Relaxed structures: Ti6Al7

In Ti6Al7, one Al atom in 28 (6-fold site) was replaced by Zn, Ga or Ge. All runs used one cell of 52 atoms, in which the atoms and the lattice relaxed.

Ti6Al7 (R-3m), relaxed in r2SCAN:
{"group": "R-3m", "cell": {"a": 5.135, "c": 27.387}, "sites": [["Al", "3a", 0, 0, 0], ["Al", "18h", 0.0049, 0.5024, 0.4114], ["Ti", "6c", 0, 0, 0.1659], ["Ti", "6c", 0, 0, 0.3518], ["Ti", "6c", 0, 0, 0.4569]]}

Ti6Al7 (R-3m), relaxed in PBEsol:
{"group": "R-3m", "cell": {"a": 5.121, "c": 27.172}, "sites": [["Al", "3a", 0, 0, 0], ["Al", "18h", 0.005, 0.5025, 0.4118], ["Ti", "6c", 0, 0, 0.1658], ["Ti", "6c", 0, 0, 0.3518], ["Ti", "6c", 0, 0, 0.4574]]}

Ti6Al7 (R-3m), relaxed in r2SCAN+D3(BJ)-ATM:
{"group": "R-3m", "cell": {"a": 5.115, "c": 27.268}, "sites": [["Al", "3a", 0, 0, 0], ["Al", "18h", 0.0049, 0.5025, 0.4113], ["Ti", "6c", 0, 0, 0.1659], ["Ti", "6c", 0, 0, 0.3517], ["Ti", "6c", 0, 0, 0.457]]}

Zn substituting for Al (6-fold site) in Ti6Al7 (R-3m), 1 in 28, relaxed in r2SCAN:
{"group": "R-3m", "cell": {"a": 10.272, "c": 27.304}, "sites": [["Al", "9e", 0, 0.5, 0], ["Al", "18h", 0.0821, 0.1642, 0.2551], ["Al", "18h", 0.0842, 0.1684, 0.0762], ["Al", "36i", 0.0027, 0.2516, 0.5887], ["Ti", "6c", 0, 0, 0.1652], ["Ti", "6c", 0, 0, 0.3516], ["Ti", "6c", 0, 0, 0.4569], ["Ti", "18h", 0.0005, 0.5002, 0.834], ["Ti", "18h", 0.0005, 0.5003, 0.5431], ["Ti", "18h", 0.0023, 0.5011, 0.3519], ["Zn", "3a", 0, 0, 0]]}

Zn substituting for Al (6-fold site) in Ti6Al7 (R-3m), 1 in 28, relaxed in PBEsol:
{"group": "R-3m", "cell": {"a": 10.244, "c": 27.08}, "sites": [["Al", "9e", 0, 0.5, 0], ["Al", "18h", 0.082, 0.1641, 0.2547], ["Al", "18h", 0.0842, 0.1684, 0.0764], ["Al", "36i", 0.0028, 0.2516, 0.5882], ["Ti", "6c", 0, 0, 0.1651], ["Ti", "6c", 0, 0, 0.3516], ["Ti", "6c", 0, 0, 0.4574], ["Ti", "18h", 0.0005, 0.5003, 0.834], ["Ti", "18h", 0.0006, 0.5003, 0.5427], ["Ti", "18h", 0.0022, 0.5011, 0.352], ["Zn", "3a", 0, 0, 0]]}

Ga substituting for Al (6-fold site) in Ti6Al7 (R-3m), 1 in 28, relaxed in r2SCAN:
{"group": "R-3m", "cell": {"a": 10.267, "c": 27.369}, "sites": [["Al", "9e", 0, 0.5, 0], ["Al", "18h", 0.0821, 0.1642, 0.2553], ["Al", "18h", 0.0844, 0.1688, 0.0778], ["Al", "36i", 0.0026, 0.2515, 0.5887], ["Ga", "3a", 0, 0, 0], ["Ti", "6c", 0, 0, 0.1656], ["Ti", "6c", 0, 0, 0.3517], ["Ti", "6c", 0, 0, 0.4569], ["Ti", "18h", 0.0001, 0.5, 0.1658], ["Ti", "18h", 0.0002, 0.5001, 0.5432], ["Ti", "18h", 0.0003, 0.5002, 0.3519]]}

Ga substituting for Al (6-fold site) in Ti6Al7 (R-3m), 1 in 28, relaxed in PBEsol:
{"group": "R-3m", "cell": {"a": 10.238, "c": 27.151}, "sites": [["Al", "9e", 0, 0.5, 0], ["Al", "18h", 0.0821, 0.1641, 0.2549], ["Al", "18h", 0.0844, 0.1689, 0.0782], ["Al", "36i", 0.0027, 0.2515, 0.5883], ["Ga", "3a", 0, 0, 0], ["Ti", "6c", 0, 0, 0.1656], ["Ti", "6c", 0, 0, 0.3517], ["Ti", "6c", 0, 0, 0.4574], ["Ti", "18h", 0.0001, 0.5, 0.1658], ["Ti", "18h", 0.0002, 0.5001, 0.3519], ["Ti", "18h", 0.0003, 0.5001, 0.5427]]}

Ge substituting for Al (6-fold site) in Ti6Al7 (R-3m), 1 in 28, relaxed in r2SCAN:
{"group": "R-3m", "cell": {"a": 10.26, "c": 27.407}, "sites": [["Al", "9e", 0, 0.5, 0], ["Al", "18h", 0.0821, 0.1642, 0.2554], ["Al", "18h", 0.0845, 0.1689, 0.0789], ["Al", "36i", 0.0026, 0.2514, 0.5888], ["Ge", "3a", 0, 0, 0], ["Ti", "6c", 0, 0, 0.1659], ["Ti", "6c", 0, 0, 0.3517], ["Ti", "6c", 0, 0, 0.4568], ["Ti", "18h", 0.0002, 0.5001, 0.5433], ["Ti", "18h", 0.0005, 0.5003, 0.1656], ["Ti", "18h", 0.0012, 0.5006, 0.6482]]}

Ge substituting for Al (6-fold site) in Ti6Al7 (R-3m), 1 in 28, relaxed in PBEsol:
{"group": "R-3m", "cell": {"a": 10.231, "c": 27.191}, "sites": [["Al", "9e", 0, 0.5, 0], ["Al", "18h", 0.0821, 0.1642, 0.255], ["Al", "18h", 0.0845, 0.169, 0.0793], ["Al", "36i", 0.0027, 0.2515, 0.5884], ["Ge", "3a", 0, 0, 0], ["Ti", "6c", 0, 0, 0.1659], ["Ti", "6c", 0, 0, 0.3517], ["Ti", "6c", 0, 0, 0.4573], ["Ti", "18h", 0.0002, 0.5001, 0.5428], ["Ti", "18h", 0.0006, 0.5003, 0.1655], ["Ti", "18h", 0.0015, 0.5007, 0.6482]]}

Ge substituting for Al (6-fold site) in Ti6Al7 (R-3m), 1 in 28, relaxed in r2SCAN+D3(BJ)-ATM:
{"group": "R-3m", "cell": {"a": 10.219, "c": 27.287}, "sites": [["Al", "9e", 0, 0.5, 0], ["Al", "18h", 0.0821, 0.1642, 0.2554], ["Al", "18h", 0.0845, 0.1689, 0.0789], ["Al", "36i", 0.0026, 0.2514, 0.5889], ["Ge", "3a", 0, 0, 0], ["Ti", "6c", 0, 0, 0.1659], ["Ti", "6c", 0, 0, 0.3517], ["Ti", "6c", 0, 0, 0.4569], ["Ti", "18h", 0.0002, 0.5001, 0.5431], ["Ti", "18h", 0.0005, 0.5003, 0.1656], ["Ti", "18h", 0.0012, 0.5006, 0.6482]]}
